Computed properties of Cr5Te3S5 (Cm)

This crystal was derived from Cr5Te8 (C2/m) by replacing 62.5% of the Te by S in an ordered pattern.

Method
Structure relaxed by PBEsol in the program Quantum ESPRESSO. Relaxed separately: the machine-learned potential SevenNet-l3i5.

Computing times, on virtual CPUs of a shared Intel Xeon (Granite Rapids) server
Method | k-points | One run
PBEsol (Quantum ESPRESSO) | 6×6×5 | 6.1 min on 16 CPUs
HSE06 (our DFT code) | 3×3×3 | not given
SevenNet-l3i5 | n/a | under 1 s on 1 CPU
One run is the wall time to compute the 13-atom cell from scratch, at fixed geometry with those k-points, plus any analysis of its bands, orbitals and charges, which differs between methods.

The density of states is a broadened average over interpolated bands, and can be 20% or more from the value at the Fermi level itself. The formation energy's elemental references include the S8 molecule. The spins were started parallel, and another order may lie lower.

Properties
Property | PBEsol | SevenNet-l3i5
Formation energy (eV/atom) | −0.454 | −0.487
Spin moment per atom (μB) | 1.07 | n/a
Volume per atom (Å³) | 18.74 | 19.69
Bulk modulus (GPa) | n/a | 51
Density of states within 0.4 eV of E_F (states/eV per atom) | 0.41 | n/a

It has no band gap in PBEsol, and the states at the Fermi level are mainly Cr d.

Stability
At 0 K, SevenNet-l3i5 finds no imaginary vibration in a supercell of 52 atoms.

Structure
The crystal is monoclinic (Cm). Its primitive cell in POSCAR format:
Cr5Te3S5
1.0
5.6915 -3.471 -0.0683
5.6915 3.471 -0.0683
-5.6906 0 6.2337
Cr Te S
5 3 5
Direct
0.7342 0.2751 0.4907
0.2751 0.7342 0.4907
0.2688 0.2688 0.0062
0.7361 0.7361 0.0055
0.0063 0.0063 0.0244
0.5782 0.5782 0.3266
0.4274 0.4274 0.6586
0.9516 0.9516 0.6598
0.9913 0.4521 0.1661
0.0132 0.5473 0.8402
0.5473 0.0132 0.8402
0.4521 0.9913 0.1661
0.0186 0.0186 0.3248